Tetragonal Gd4BiSbS4 from first principles

This crystal was modelled from Gd2BiO2 (I4/mmm) by making a 1 + 1 superlattice of Bi and Sb (100) planes, then replacing O by S.

How was it computed?
Structure relaxed by PBEsol in our DFT code. Relaxed separately: the machine-learned potential MACE-MPA-0.

Computing times, on virtual CPUs of a shared AMD EPYC server
Method | k-points | One run
PBEsol (our DFT code) | 8×8×3 | 1.9 min on 1 CPU
r2SCAN (our DFT code) | 8×8×3 | 82 s on 2 CPUs
HISS (our DFT code) | 8×8×3 | 1.9 min on 16 CPUs
HSE06 (VASP) | 5×5×2 | not given
MACE-MPA-0 | n/a | under 1 s on 1 CPU
One run is the wall time to compute the 10-atom cell from scratch, at fixed geometry with those k-points, plus any analysis of its bands, orbitals and charges, which differs between methods.

A machine-learned potential finds that this structure, once disturbed, distorts and gains at least 174 meV per atom. The formation energy's elemental references include the S8 molecule. PBEsol: Without U the 4f levels lie too near the Fermi level. The density of states is a broadened average over interpolated bands, and can be 20% or more from the value at the Fermi level itself. Bulk Gd4BiSbS4 was computed with parallel spins. At its relaxed geometry under PBEsol, the lower of two antiparallel starts ends within 15 meV per magnetic atom, so the true order is left open.

Where are the atoms?
The crystal is tetragonal (P4/mmm). Its primitive cell in JSON:
{"lattice_angstrom": [[0.0, 0.0, -4.393], [0.0, -4.393, 0.0], [-13.6743, 0.0, 0.0]], "species": ["S", "S", "S", "S", "Gd", "Gd", "Gd", "Gd", "Sb", "Bi"], "fractional": [[0.0, 0.5, 0.2478], [0.5, 0.0, 0.7522], [0.0, 0.5, 0.7522], [0.5, 0.0, 0.2478], [0.0, 0.0, 0.3558], [0.5, 0.5, 0.8615], [0.0, 0.0, 0.6442], [0.5, 0.5, 0.1385], [0.0, 0.0, 0.0], [0.5, 0.5, 0.5]]}

What does the calculation predict?
Property | Method and value
Formation energy (eV/atom) | PBEsol gives −1.386, MACE-MPA-0 gives −1.317
Spin moment per atom (μB) | PBEsol gives 2.77
Volume per atom (Å³) | PBEsol gives 26.39, MACE-MPA-0 gives 27.72
Density of states at E_F (states/eV per atom) | PBEsol gives 0.56

It has no band gap in PBEsol. It has none in HISS either. The hybrid HISS in our DFT code disagrees on the density of states at E_F, giving 0.26 states/eV per atom. The hybrid HSE06 in our DFT code has no result, as its electronic state failed the program's own checks.

What is known of its stability?
At 0 K, PBEsol finds a vibration that is very soft or unstable.